Relaxed structures: SrFe2OSe2

In SrFe2OSe2, one Sr atom in 4 was replaced by Na, Ca or Ba. All runs used one cell of 24 atoms, in which the atoms and the lattice relaxed.

Na substituting for Sr in SrFe2OSe2 (Pmmn), 1 in 4, spin-polarized, not the ground state, relaxed in r2SCAN:
{"group": "Amm2", "cell": {"a": 9.578, "b": 7.836, "c": 13.308}, "sites": [["Fe", "4c", 0.1804, 0, 0.943], ["Fe", "4c", 0.1805, 0, 0.4447], ["Fe", "8f", 0.3205, 0.248, 0.0582], ["Na", "2b", 0.5, 0, 0.22], ["O", "2a", 0, 0, 0.3832], ["O", "2a", 0, 0, 0.8819], ["O", "4e", 0.5, 0.2438, 0.6157], ["Se", "4c", 0.1946, 0, 0.1294], ["Se", "4c", 0.1949, 0, 0.6299], ["Se", "8f", 0.3042, 0.2489, 0.3723], ["Sr", "2b", 0.5, 0, 0.735], ["Sr", "4d", 0, 0.2485, 0.2662]]}

Na substituting for Sr in SrFe2OSe2 (Pmmn), 1 in 4, spin-polarized, not the ground state, relaxed in PBEsol (doubtful):
{"group": "Amm2", "cell": {"a": 9.435, "b": 7.295, "c": 13.173}, "sites": [["Fe", "4c", 0.18, 0, 0.0478], ["Fe", "4c", 0.1803, 0, 0.5491], ["Fe", "8f", 0.3216, 0.2469, 0.4502], ["Na", "2b", 0.5, 0, 0.2817], ["O", "2a", 0, 0, 0.1086], ["O", "2a", 0, 0, 0.6095], ["O", "4e", 0.5, 0.2481, 0.8919], ["Se", "4c", 0.1927, 0, 0.3714], ["Se", "4c", 0.1949, 0, 0.8692], ["Se", "8f", 0.3085, 0.2483, 0.1281], ["Sr", "2b", 0.5, 0, 0.7713], ["Sr", "4d", 0, 0.2497, 0.2282]]}

Ca substituting for Sr in SrFe2OSe2 (Pmmn), 1 in 4, spin-polarized, not the ground state, relaxed in r2SCAN:
{"group": "Amm2", "cell": {"a": 9.515, "b": 7.794, "c": 13.272}, "sites": [["Ca", "2b", 0.5, 0, 0.2781], ["Fe", "4c", 0.1812, 0, 0.0514], ["Fe", "4c", 0.1846, 0, 0.5575], ["Fe", "8f", 0.3193, 0.2454, 0.4458], ["O", "2a", 0, 0, 0.1145], ["O", "2a", 0, 0, 0.6155], ["O", "4e", 0.5, 0.2392, 0.3806], ["Se", "4c", 0.1933, 0, 0.3691], ["Se", "4c", 0.1982, 0, 0.8681], ["Se", "8f", 0.3081, 0.2471, 0.1309], ["Sr", "2b", 0.5, 0, 0.767], ["Sr", "4d", 0, 0.2483, 0.2322]]}

Ca substituting for Sr in SrFe2OSe2 (Pmmn), 1 in 4, spin-polarized, not the ground state, relaxed in PBEsol:
{"group": "Amm2", "cell": {"a": 9.45, "b": 7.397, "c": 13.038}, "sites": [["Ca", "2b", 0.5, 0, 0.2805], ["Fe", "4c", 0.1809, 0, 0.0491], ["Fe", "4c", 0.1825, 0, 0.5506], ["Fe", "8f", 0.321, 0.2495, 0.4503], ["O", "2a", 0, 0, 0.1092], ["O", "2a", 0, 0, 0.61], ["O", "4e", 0.5, 0.2421, 0.386], ["Se", "4c", 0.1954, 0, 0.8687], ["Se", "4c", 0.1963, 0, 0.3685], ["Se", "8f", 0.3095, 0.2456, 0.1314], ["Sr", "2b", 0.5, 0, 0.7699], ["Sr", "4d", 0, 0.2498, 0.2287]]}

Ba substituting for Sr in SrFe2OSe2 (Pmmn), 1 in 4, spin-polarized, not the ground state, relaxed in r2SCAN:
{"group": "Amm2", "cell": {"a": 9.592, "b": 7.915, "c": 13.425}, "sites": [["Ba", "2b", 0.5, 0, 0.2605], ["Fe", "4c", 0.1788, 0, 0.0515], ["Fe", "4c", 0.1793, 0, 0.557], ["Fe", "8f", 0.3172, 0.2494, 0.4451], ["O", "2a", 0, 0, 0.1163], ["O", "2a", 0, 0, 0.6188], ["O", "4e", 0.5, 0.243, 0.8874], ["Se", "4c", 0.1913, 0, 0.373], ["Se", "4c", 0.1961, 0, 0.8694], ["Se", "8f", 0.3008, 0.2467, 0.6282], ["Sr", "2b", 0.5, 0, 0.77], ["Sr", "4d", 0, 0.2474, 0.2322]]}

Ba substituting for Sr in SrFe2OSe2 (Pmmn), 1 in 4, spin-polarized, not the ground state, relaxed in PBEsol:
{"group": "Amm2", "cell": {"a": 9.447, "b": 7.627, "c": 13.269}, "sites": [["Ba", "2b", 0.5, 0, 0.2641], ["Fe", "4c", 0.179, 0, 0.552], ["Fe", "4c", 0.181, 0, 0.0519], ["Fe", "8f", 0.3163, 0.2472, 0.9473], ["O", "2a", 0, 0, 0.1142], ["O", "2a", 0, 0, 0.6152], ["O", "4e", 0.5, 0.2415, 0.8904], ["Se", "4c", 0.1909, 0, 0.8708], ["Se", "4c", 0.1911, 0, 0.3727], ["Se", "8f", 0.3023, 0.246, 0.6279], ["Sr", "2b", 0.5, 0, 0.7711], ["Sr", "4d", 0, 0.2493, 0.2296]]}
